Relaxed structures: Ta5Sn

In Ta5Sn, every Ta atom was replaced by Ti, Nb or Mo. Each began in the structure of Ta5Sn, and the atoms and the lattice relaxed within its symmetry.

Ta5Sn (Cmmm), relaxed in r2SCAN+D3(BJ):
{"group": "Cmmm", "cell": {"a": 4.594, "b": 13.67, "c": 3.476}, "sites": [["Sn", "2c", 0, 0.5, 0.5], ["Ta", "2a", 0, 0, 0], ["Ta", "4i", 0, 0.3262, 0], ["Ta", "4j", 0, 0.1621, 0.5]]}

Ti5Sn (Cmmm), relaxed in r2SCAN+D3(BJ):
{"group": "Cmmm", "cell": {"a": 4.031, "b": 13.087, "c": 3.961}, "sites": [["Sn", "2c", 0, 0.5, 0.5], ["Ti", "2a", 0, 0, 0], ["Ti", "4i", 0, 0.3294, 0], ["Ti", "4j", 0, 0.1734, 0.5]]}

Nb5Sn (Cmmm), relaxed in r2SCAN+D3(BJ):
{"group": "Cmmm", "cell": {"a": 4.596, "b": 13.723, "c": 3.464}, "sites": [["Nb", "2a", 0, 0, 0], ["Nb", "4i", 0, 0.3248, 0], ["Nb", "4j", 0, 0.1613, 0.5], ["Sn", "2c", 0, 0.5, 0.5]]}

Mo5Sn (Cmmm), relaxed in r2SCAN+D3(BJ):
{"group": "Cmmm", "cell": {"a": 4.448, "b": 13.423, "c": 3.234}, "sites": [["Mo", "2a", 0, 0, 0], ["Mo", "4i", 0, 0.3267, 0], ["Mo", "4j", 0, 0.1658, 0.5], ["Sn", "2c", 0, 0.5, 0.5]]}

Mo5Sn (Cmmm), held on the lattice of Ta5Sn, relaxed in r2SCAN+D3(BJ):
{"group": "Cmmm", "cell": {"a": 4.594, "b": 13.67, "c": 3.476}, "sites": [["Mo", "2a", 0, 0, 0], ["Mo", "4i", 0, 0.325, 0], ["Mo", "4j", 0, 0.1662, 0.5], ["Sn", "2c", 0, 0.5, 0.5]]}
